Relaxed structures: Pb3Be3S2Se4

A uniaxial stress strained Pb3Be3S2Se4 along [010]. Positive strain is tensile. Indices refer to the conventional cell of the ordered crystal (Cm). The atoms and the rest of the lattice relaxed, so that the only stress is the imposed one.

Pb3Be3S2Se4 (Cm), relaxed in PBEsol+D3(BJ) (GPAW):
{"group": "Cm", "cell": {"a": 14.809, "b": 3.756, "c": 9.932, "beta": 91.22}, "sites": [["Be", "2a", 0.1124, 0, 0.776], ["Be", "2a", 0.3933, 0, 0.7629], ["Be", "2a", 0.498, 0, 0.0682], ["Pb", "2a", 0.2324, 0.5, 0.4644], ["Pb", "2a", 0.235, 0.5, 0.0637], ["Pb", "2a", 0.4777, 0.5, 0.3646], ["S", "2a", 0.0787, 0.5, 0.2456], ["S", "2a", 0.1266, 0, 0.5672], ["Se", "2a", 0.0411, 0.5, 0.8488], ["Se", "2a", 0.2537, 0, 0.8641], ["Se", "2a", 0.3827, 0.5, 0.648], ["Se", "2a", 0.4201, 0.5, 0.0783]]}

Pb3Be3S2Se4 (Cm), -1.5% uniaxial strain along [010], relaxed in r2SCAN (VASP):
{"group": "Cm", "cell": {"a": 15.265, "b": 3.782, "c": 10.371, "beta": 91.22}, "sites": [["Be", "2a", 0.1102, 0, 0.7806], ["Be", "2a", 0.392, 0, 0.7548], ["Be", "2a", 0.4967, 0, 0.0676], ["Pb", "2a", 0.2297, 0.5, 0.48], ["Pb", "2a", 0.2386, 0.5, 0.0533], ["Pb", "2a", 0.4863, 0.5, 0.3572], ["S", "2a", 0.0803, 0.5, 0.2362], ["S", "2a", 0.1262, 0, 0.5782], ["Se", "2a", 0.0372, 0.5, 0.8513], ["Se", "2a", 0.2528, 0, 0.8604], ["Se", "2a", 0.382, 0.5, 0.6448], ["Se", "2a", 0.4199, 0.5, 0.0874]]}

Pb3Be3S2Se4 (Cm), -1.5% uniaxial strain along [010], relaxed in PBEsol (VASP):
{"group": "Cm", "cell": {"a": 14.997, "b": 3.757, "c": 10.252, "beta": 91.19}, "sites": [["Be", "2a", 0.1104, 0, 0.7789], ["Be", "2a", 0.3928, 0, 0.7573], ["Be", "2a", 0.4971, 0, 0.0697], ["Pb", "2a", 0.2303, 0.5, 0.4757], ["Pb", "2a", 0.2355, 0.5, 0.0527], ["Pb", "2a", 0.4839, 0.5, 0.3612], ["S", "2a", 0.0814, 0.5, 0.2396], ["S", "2a", 0.1249, 0, 0.5752], ["Se", "2a", 0.0382, 0.5, 0.8522], ["Se", "2a", 0.2539, 0, 0.8579], ["Se", "2a", 0.3841, 0.5, 0.6443], ["Se", "2a", 0.4193, 0.5, 0.0871]]}

Pb3Be3S2Se4 (Cm), -1.5% uniaxial strain along [010], relaxed in PBEsol+D3(BJ) (GPAW):
{"group": "Cm", "cell": {"a": 14.846, "b": 3.7, "c": 9.975, "beta": 91.37}, "sites": [["Be", "2a", 0.1124, 0, 0.7761], ["Be", "2a", 0.3935, 0, 0.7631], ["Be", "2a", 0.4984, 0, 0.0687], ["Pb", "2a", 0.2323, 0.5, 0.4647], ["Pb", "2a", 0.2346, 0.5, 0.063], ["Pb", "2a", 0.4778, 0.5, 0.3643], ["S", "2a", 0.0798, 0.5, 0.2451], ["S", "2a", 0.1258, 0, 0.5679], ["Se", "2a", 0.0408, 0.5, 0.85], ["Se", "2a", 0.2538, 0, 0.8625], ["Se", "2a", 0.3832, 0.5, 0.6464], ["Se", "2a", 0.4193, 0.5, 0.0799]]}

Pb3Be3S2Se4 (Cm), -0.75% uniaxial strain along [010], relaxed in r2SCAN (VASP):
{"group": "Cm", "cell": {"a": 15.241, "b": 3.811, "c": 10.353, "beta": 91.15}, "sites": [["Be", "2a", 0.1102, 0, 0.7805], ["Be", "2a", 0.392, 0, 0.7547], ["Be", "2a", 0.4965, 0, 0.0674], ["Pb", "2a", 0.2297, 0.5, 0.48], ["Pb", "2a", 0.2386, 0.5, 0.0532], ["Pb", "2a", 0.4862, 0.5, 0.3573], ["S", "2a", 0.0798, 0.5, 0.2365], ["S", "2a", 0.1266, 0, 0.5779], ["Se", "2a", 0.0373, 0.5, 0.8509], ["Se", "2a", 0.2528, 0, 0.861], ["Se", "2a", 0.3819, 0.5, 0.6455], ["Se", "2a", 0.4202, 0.5, 0.0868]]}

Pb3Be3S2Se4 (Cm), -0.75% uniaxial strain along [010], relaxed in PBEsol (VASP):
{"group": "Cm", "cell": {"a": 14.979, "b": 3.786, "c": 10.23, "beta": 91.1}, "sites": [["Be", "2a", 0.1105, 0, 0.7788], ["Be", "2a", 0.3927, 0, 0.7572], ["Be", "2a", 0.497, 0, 0.0694], ["Pb", "2a", 0.2303, 0.5, 0.4755], ["Pb", "2a", 0.2356, 0.5, 0.0531], ["Pb", "2a", 0.4839, 0.5, 0.3614], ["S", "2a", 0.0809, 0.5, 0.2398], ["S", "2a", 0.1253, 0, 0.5748], ["Se", "2a", 0.0383, 0.5, 0.8516], ["Se", "2a", 0.2538, 0, 0.8586], ["Se", "2a", 0.3838, 0.5, 0.645], ["Se", "2a", 0.4197, 0.5, 0.0864]]}

Pb3Be3S2Se4 (Cm), -0.75% uniaxial strain along [010], relaxed in PBEsol+D3(BJ) (GPAW):
{"group": "Cm", "cell": {"a": 14.829, "b": 3.728, "c": 9.952, "beta": 91.3}, "sites": [["Be", "2a", 0.1124, 0, 0.776], ["Be", "2a", 0.3934, 0, 0.7631], ["Be", "2a", 0.4982, 0, 0.0684], ["Pb", "2a", 0.2323, 0.5, 0.4646], ["Pb", "2a", 0.2349, 0.5, 0.0635], ["Pb", "2a", 0.4777, 0.5, 0.3644], ["S", "2a", 0.0792, 0.5, 0.2453], ["S", "2a", 0.1262, 0, 0.5675], ["Se", "2a", 0.041, 0.5, 0.8494], ["Se", "2a", 0.2538, 0, 0.8634], ["Se", "2a", 0.3829, 0.5, 0.6472], ["Se", "2a", 0.4197, 0.5, 0.0789]]}

Pb3Be3S2Se4 (Cm), +0.75% uniaxial strain along [010], relaxed in r2SCAN (VASP):
{"group": "Cm", "cell": {"a": 15.187, "b": 3.869, "c": 10.318, "beta": 90.98}, "sites": [["Be", "2a", 0.1104, 0, 0.78], ["Be", "2a", 0.3917, 0, 0.7549], ["Be", "2a", 0.4961, 0, 0.0671], ["Pb", "2a", 0.23, 0.5, 0.4799], ["Pb", "2a", 0.2385, 0.5, 0.0532], ["Pb", "2a", 0.4862, 0.5, 0.3577], ["S", "2a", 0.0788, 0.5, 0.2369], ["S", "2a", 0.1273, 0, 0.5773], ["Se", "2a", 0.0374, 0.5, 0.85], ["Se", "2a", 0.2529, 0, 0.862], ["Se", "2a", 0.3816, 0.5, 0.6468], ["Se", "2a", 0.4208, 0.5, 0.0859]]}

Pb3Be3S2Se4 (Cm), +0.75% uniaxial strain along [010], relaxed in PBEsol (VASP):
{"group": "Cm", "cell": {"a": 14.935, "b": 3.843, "c": 10.187, "beta": 90.94}, "sites": [["Be", "2a", 0.1106, 0, 0.7785], ["Be", "2a", 0.3925, 0, 0.7572], ["Be", "2a", 0.4965, 0, 0.069], ["Pb", "2a", 0.2305, 0.5, 0.4752], ["Pb", "2a", 0.2357, 0.5, 0.0534], ["Pb", "2a", 0.4838, 0.5, 0.3617], ["S", "2a", 0.0798, 0.5, 0.2404], ["S", "2a", 0.1262, 0, 0.5741], ["Se", "2a", 0.0386, 0.5, 0.8505], ["Se", "2a", 0.2538, 0, 0.86], ["Se", "2a", 0.3833, 0.5, 0.6465], ["Se", "2a", 0.4204, 0.5, 0.0852]]}

Pb3Be3S2Se4 (Cm), +0.75% uniaxial strain along [010], relaxed in PBEsol+D3(BJ) (GPAW):
{"group": "Cm", "cell": {"a": 14.788, "b": 3.784, "c": 9.911, "beta": 91.15}, "sites": [["Be", "2a", 0.1124, 0, 0.7759], ["Be", "2a", 0.3933, 0, 0.7628], ["Be", "2a", 0.4978, 0, 0.0679], ["Pb", "2a", 0.2324, 0.5, 0.4642], ["Pb", "2a", 0.2351, 0.5, 0.064], ["Pb", "2a", 0.4777, 0.5, 0.3648], ["S", "2a", 0.0781, 0.5, 0.2459], ["S", "2a", 0.1271, 0, 0.5668], ["Se", "2a", 0.0413, 0.5, 0.8482], ["Se", "2a", 0.2536, 0, 0.8649], ["Se", "2a", 0.3824, 0.5, 0.6488], ["Se", "2a", 0.4206, 0.5, 0.0775]]}

Pb3Be3S2Se4 (Cm), +1.5% uniaxial strain along [010], relaxed in r2SCAN (VASP):
{"group": "Cm", "cell": {"a": 15.158, "b": 3.897, "c": 10.301, "beta": 90.89}, "sites": [["Be", "2a", 0.1104, 0, 0.7797], ["Be", "2a", 0.3917, 0, 0.7549], ["Be", "2a", 0.496, 0, 0.067], ["Pb", "2a", 0.2302, 0.5, 0.4799], ["Pb", "2a", 0.2385, 0.5, 0.0531], ["Pb", "2a", 0.4861, 0.5, 0.358], ["S", "2a", 0.0783, 0.5, 0.2372], ["S", "2a", 0.1277, 0, 0.5769], ["Se", "2a", 0.0375, 0.5, 0.8496], ["Se", "2a", 0.2529, 0, 0.8625], ["Se", "2a", 0.3814, 0.5, 0.6474], ["Se", "2a", 0.421, 0.5, 0.0855]]}

Pb3Be3S2Se4 (Cm), +1.5% uniaxial strain along [010], relaxed in PBEsol (VASP):
{"group": "Cm", "cell": {"a": 14.911, "b": 3.872, "c": 10.166, "beta": 90.85}, "sites": [["Be", "2a", 0.1106, 0, 0.7783], ["Be", "2a", 0.3925, 0, 0.7572], ["Be", "2a", 0.4963, 0, 0.0688], ["Pb", "2a", 0.2306, 0.5, 0.475], ["Pb", "2a", 0.2357, 0.5, 0.0536], ["Pb", "2a", 0.4837, 0.5, 0.362], ["S", "2a", 0.0793, 0.5, 0.2407], ["S", "2a", 0.1266, 0, 0.5737], ["Se", "2a", 0.0387, 0.5, 0.85], ["Se", "2a", 0.2538, 0, 0.8607], ["Se", "2a", 0.3831, 0.5, 0.6472], ["Se", "2a", 0.4208, 0.5, 0.0846]]}

Pb3Be3S2Se4 (Cm), +1.5% uniaxial strain along [010], relaxed in PBEsol+D3(BJ) (GPAW):
{"group": "Cm", "cell": {"a": 14.765, "b": 3.812, "c": 9.891, "beta": 91.07}, "sites": [["Be", "2a", 0.1124, 0, 0.7758], ["Be", "2a", 0.3932, 0, 0.7627], ["Be", "2a", 0.4976, 0, 0.0677], ["Pb", "2a", 0.2325, 0.5, 0.4641], ["Pb", "2a", 0.2352, 0.5, 0.0642], ["Pb", "2a", 0.4776, 0.5, 0.3649], ["S", "2a", 0.0776, 0.5, 0.2462], ["S", "2a", 0.1275, 0, 0.5664], ["Se", "2a", 0.0415, 0.5, 0.8476], ["Se", "2a", 0.2536, 0, 0.8657], ["Se", "2a", 0.3821, 0.5, 0.6496], ["Se", "2a", 0.421, 0.5, 0.0768]]}

Pb3Be3S2Se4 (Cm), +1.5% uniaxial strain along [010], other dimensions held, relaxed in r2SCAN (VASP):
{"group": "Cm", "cell": {"a": 15.216, "b": 3.897, "c": 10.336, "beta": 91.06}, "sites": [["Be", "2a", 0.1103, 0, 0.7803], ["Be", "2a", 0.3917, 0, 0.7547], ["Be", "2a", 0.496, 0, 0.0666], ["Pb", "2a", 0.2296, 0.5, 0.4817], ["Pb", "2a", 0.2389, 0.5, 0.0524], ["Pb", "2a", 0.4868, 0.5, 0.3567], ["S", "2a", 0.0785, 0.5, 0.2363], ["S", "2a", 0.1274, 0, 0.578], ["Se", "2a", 0.0374, 0.5, 0.8498], ["Se", "2a", 0.2528, 0, 0.8623], ["Se", "2a", 0.3813, 0.5, 0.6475], ["Se", "2a", 0.4211, 0.5, 0.0854]]}

Pb3Be3S2Se4 (Cm), +1.5% uniaxial strain along [010], other dimensions held, relaxed in PBEsol (VASP):
{"group": "Cm", "cell": {"a": 14.959, "b": 3.872, "c": 10.207, "beta": 91.03}, "sites": [["Be", "2a", 0.1104, 0, 0.7788], ["Be", "2a", 0.3923, 0, 0.7568], ["Be", "2a", 0.4963, 0, 0.0686], ["Pb", "2a", 0.2301, 0.5, 0.477], ["Pb", "2a", 0.2361, 0.5, 0.0525], ["Pb", "2a", 0.4846, 0.5, 0.3609], ["S", "2a", 0.0796, 0.5, 0.2398], ["S", "2a", 0.1263, 0, 0.5749], ["Se", "2a", 0.0385, 0.5, 0.8504], ["Se", "2a", 0.2538, 0, 0.8602], ["Se", "2a", 0.3832, 0.5, 0.6469], ["Se", "2a", 0.4207, 0.5, 0.0849]]}

Pb3Be3S2Se4 (Cm), +1.5% uniaxial strain along [010], other dimensions held, relaxed in PBEsol+D3(BJ) (GPAW):
{"group": "Cm", "cell": {"a": 14.803, "b": 3.812, "c": 9.938, "beta": 91.22}, "sites": [["Be", "2a", 0.1121, 0, 0.7762], ["Be", "2a", 0.3931, 0, 0.7621], ["Be", "2a", 0.4974, 0, 0.0678], ["Pb", "2a", 0.2321, 0.5, 0.466], ["Pb", "2a", 0.2353, 0.5, 0.0626], ["Pb", "2a", 0.4786, 0.5, 0.3642], ["S", "2a", 0.0779, 0.5, 0.2454], ["S", "2a", 0.1272, 0, 0.5676], ["Se", "2a", 0.0411, 0.5, 0.8482], ["Se", "2a", 0.2537, 0, 0.8649], ["Se", "2a", 0.3824, 0.5, 0.6491], ["Se", "2a", 0.4208, 0.5, 0.0777]]}
